Relaxed structures: NiAuAgIn2

A uniaxial stress strained NiAuAgIn2 along [11-20]. Positive strain is tensile. Indices refer to the conventional cell of the ordered crystal (P3m1). The atoms and the rest of the lattice relaxed, so that the only stress is the imposed one.

NiAuAgIn2 (P3m1), -1% uniaxial strain along [11-20], relaxed in r2SCAN (VASP):
{"group": "Cm", "cell": {"a": 7.787, "b": 4.416, "c": 5.53, "beta": 90.5}, "sites": [["Ag", "2a", 0.3346, 0, 0.8331], ["Au", "2a", 0.1658, 0.5, 0.059], ["In", "2a", 0.0033, 0, 0.6368], ["In", "2a", 0.3317, 0, 0.3274], ["Ni", "2a", 0.4978, 0.5, 0.1438]]}

NiAuAgIn2 (P3m1), -1% uniaxial strain along [11-20], relaxed in PBEsol (VASP):
{"group": "Cm", "cell": {"a": 7.72, "b": 4.378, "c": 5.487, "beta": 90.47}, "sites": [["Ag", "2a", 0.3346, 0, 0.8342], ["Au", "2a", 0.1659, 0.5, 0.055], ["In", "2a", 0.0033, 0, 0.6386], ["In", "2a", 0.3317, 0, 0.3282], ["Ni", "2a", 0.4978, 0.5, 0.1439]]}

NiAuAgIn2 (P3m1), -2% uniaxial strain along [11-20], relaxed in r2SCAN (VASP):
{"group": "Cm", "cell": {"a": 7.856, "b": 4.372, "c": 5.537, "beta": 91.05}, "sites": [["Ag", "2a", 0.3361, 0, 0.833], ["Au", "2a", 0.165, 0.5, 0.0573], ["In", "2a", 0.0067, 0, 0.6371], ["In", "2a", 0.3299, 0, 0.3275], ["Ni", "2a", 0.4957, 0.5, 0.145]]}

NiAuAgIn2 (P3m1), -2% uniaxial strain along [11-20], relaxed in PBEsol (VASP):
{"group": "Cm", "cell": {"a": 7.789, "b": 4.334, "c": 5.494, "beta": 91.04}, "sites": [["Ag", "2a", 0.3361, 0, 0.8342], ["Au", "2a", 0.1651, 0.5, 0.0538], ["In", "2a", 0.0068, 0, 0.6389], ["In", "2a", 0.3298, 0, 0.3284], ["Ni", "2a", 0.4956, 0.5, 0.1448]]}

NiAuAgIn2 (P3m1), -3% uniaxial strain along [11-20], relaxed in r2SCAN (VASP):
{"group": "Cm", "cell": {"a": 7.928, "b": 4.327, "c": 5.543, "beta": 91.58}, "sites": [["Ag", "2a", 0.3376, 0, 0.833], ["Au", "2a", 0.1643, 0.5, 0.055], ["In", "2a", 0.01, 0, 0.6376], ["In", "2a", 0.3278, 0, 0.3277], ["Ni", "2a", 0.4936, 0.5, 0.1467]]}

NiAuAgIn2 (P3m1), -3% uniaxial strain along [11-20], relaxed in PBEsol (VASP):
{"group": "Cm", "cell": {"a": 7.864, "b": 4.29, "c": 5.498, "beta": 91.6}, "sites": [["Ag", "2a", 0.3376, 0, 0.8341], ["Au", "2a", 0.1644, 0.5, 0.0517], ["In", "2a", 0.0102, 0, 0.6394], ["In", "2a", 0.3276, 0, 0.3286], ["Ni", "2a", 0.4935, 0.5, 0.1462]]}

NiAuAgIn2 (P3m1), -3% uniaxial strain along [11-20], other dimensions held, relaxed in r2SCAN (VASP):
{"group": "Cm", "cell": {"a": 7.726, "b": 4.327, "c": 5.523, "beta": 90.0}, "sites": [["Ag", "2a", 0.3356, 0, 0.8331], ["Au", "2a", 0.1654, 0.5, 0.0546], ["In", "2a", 0.0059, 0, 0.6363], ["In", "2a", 0.3302, 0, 0.3289], ["Ni", "2a", 0.4962, 0.5, 0.1471]]}

NiAuAgIn2 (P3m1), -3% uniaxial strain along [11-20], other dimensions held, relaxed in PBEsol (VASP):
{"group": "Cm", "cell": {"a": 7.66, "b": 4.29, "c": 5.48, "beta": 90.0}, "sites": [["Ag", "2a", 0.3357, 0, 0.8342], ["Au", "2a", 0.1654, 0.5, 0.0517], ["In", "2a", 0.0061, 0, 0.6377], ["In", "2a", 0.33, 0, 0.3298], ["Ni", "2a", 0.4961, 0.5, 0.1467]]}
